Relaxed structures: BN

A uniaxial stress strained BN along [1-100]. Positive strain is tensile. The atoms and the rest of the lattice relaxed, so that the only stress is the imposed one.

BN (P63/mmc), -1.6% uniaxial strain along [1-100], relaxed in rev-vdW-DF2 (VASP):
{"group": "Cmcm", "cell": {"a": 2.52, "b": 4.278, "c": 6.541}, "sites": [["B", "4c", 0, 0.0024, 0.75], ["N", "4c", 0, 0.3324, 0.25]]}

BN (P63/mmc), -2.4% uniaxial strain along [1-100], relaxed in rev-vdW-DF2 (VASP):
{"group": "Cmcm", "cell": {"a": 2.524, "b": 4.243, "c": 6.538}, "sites": [["B", "4c", 0, 0.0071, 0.75], ["N", "4c", 0, 0.3287, 0.25]]}

BN (P63/mmc), -2.4% uniaxial strain along [1-100], other dimensions held, relaxed in rev-vdW-DF2 (VASP):
{"group": "Cmcm", "cell": {"a": 2.51, "b": 4.243, "c": 6.548}, "sites": [["B", "4c", 0, 0.0051, 0.75], ["N", "4c", 0, 0.3302, 0.25]]}
